Relaxed structures: Sn4S5Se3

The amount of Nb in Sn4S5Se3 was varied, by putting it in place of one Sn atom (site 1 of 4) in cells of 24 and 12 atoms. In each cell the atoms and the lattice relaxed.

Nb substituting for Sn (site 1 of 4) in Sn4S5Se3 (Pm), 12.5% Nb, spin-polarized, relaxed in PBE+D3(BJ):
24
Lattice="-6.4527 3.7399 -0.0127 6.4527 3.7399 0.0127 -0.0173 -3.7399 -11.7574" pbc="T T T"
Nb 0.047 3.74 -11.352
S 1.061 -1.889 -10.269
S -2.162 0 -10.284
S 4.365 0 -10.293
S 1.061 1.889 -10.269
Se -1.093 1.866 -7.517
Se 5.36 1.874 -7.504
S 2.114 0 -7.371
S 2.111 3.74 -7.368
Sn -0.007 0 -5.882
Sn -3.279 1.872 -5.929
Sn 3.174 1.868 -5.916
Sn -0.009 3.74 -5.884
S -5.392 1.87 -4.446
S 1.061 1.87 -4.433
Se -2.203 0 -4.293
Se -2.196 3.74 -4.285
Se -0.948 1.709 -1.518
Se -0.948 5.771 -1.518
S -4.471 3.74 -1.361
S 2.144 3.74 -1.439
Sn -3.199 1.909 -0.079
Sn -0.035 3.74 -0.056
Sn -3.199 5.571 -0.079

Nb substituting for Sn (site 1 of 4) in Sn4S5Se3 (Pm), 25% Nb, relaxed in PBE+D3(BJ):
12
Lattice="0 -3.6783 0 -6.5164 0 -0.0075 -0.0089 0 -11.6314" pbc="T T T"
Nb -0.016 0 -11.349
S -5.428 -1.839 -10.168
S -2.065 0 -10.234
Se -1.089 -1.839 -7.444
S -4.37 0 -7.316
Sn -3.29 -1.839 -5.859
Sn -6.503 0 -5.814
S -5.414 -1.839 -4.368
Se -2.194 0 -4.21
Se -0.909 -1.839 -1.467
S -4.6 0 -1.409
Sn -3.272 -1.839 -0.195
